Relaxed structures: CaZrCd4Sb4

Biaxial strain was applied to CaZrCd4Sb4 in the (001) plane. Positive strain is tensile. Indices refer to the conventional cell of the ordered crystal (P2/m). The atoms and the rest of the lattice relaxed, so that the only stress is the imposed one.

CaZrCd4Sb4 (P2/m), -0.5% biaxial strain in the (001) plane, relaxed in PBEsol (VASP):
{"group": "P2/m", "cell": {"a": 6.964, "b": 5.032, "c": 7.495, "beta": 91.54}, "sites": [["Ca", "1a", 0, 0, 0], ["Cd", "2m", 0.417, 0, 0.7346], ["Cd", "2n", 0.3195, 0.5, 0.2092], ["Sb", "2m", 0.1965, 0, 0.3921], ["Sb", "2n", 0.2477, 0.5, 0.8302], ["Zr", "1f", 0, 0.5, 0.5]]}

CaZrCd4Sb4 (P2/m), -1% biaxial strain in the (001) plane, relaxed in PBEsol (VASP):
{"group": "P2/m", "cell": {"a": 6.929, "b": 5.006, "c": 7.542, "beta": 91.82}, "sites": [["Ca", "1a", 0, 0, 0], ["Cd", "2m", 0.4155, 0, 0.733], ["Cd", "2n", 0.3188, 0.5, 0.2083], ["Sb", "2m", 0.1967, 0, 0.3913], ["Sb", "2n", 0.2464, 0.5, 0.831], ["Zr", "1f", 0, 0.5, 0.5]]}

CaZrCd4Sb4 (P2/m), -1.5% biaxial strain in the (001) plane, relaxed in PBEsol (VASP):
{"group": "P2/m", "cell": {"a": 6.893, "b": 4.981, "c": 7.597, "beta": 91.97}, "sites": [["Ca", "1a", 0, 0, 0], ["Cd", "2m", 0.4125, 0, 0.7284], ["Cd", "2n", 0.3185, 0.5, 0.2064], ["Sb", "2m", 0.1963, 0, 0.3889], ["Sb", "2n", 0.245, 0.5, 0.8314], ["Zr", "1f", 0, 0.5, 0.5]]}

CaZrCd4Sb4 (P2/m), -1.5% biaxial strain in the (001) plane, other dimensions held, relaxed in PBEsol (VASP):
{"group": "P2/m", "cell": {"a": 6.894, "b": 4.981, "c": 7.452, "beta": 91.23}, "sites": [["Ca", "1a", 0, 0, 0], ["Cd", "2m", 0.4143, 0, 0.7349], ["Cd", "2n", 0.3222, 0.5, 0.2095], ["Sb", "2m", 0.1975, 0, 0.3913], ["Sb", "2n", 0.2443, 0.5, 0.832], ["Zr", "1f", 0, 0.5, 0.5]]}
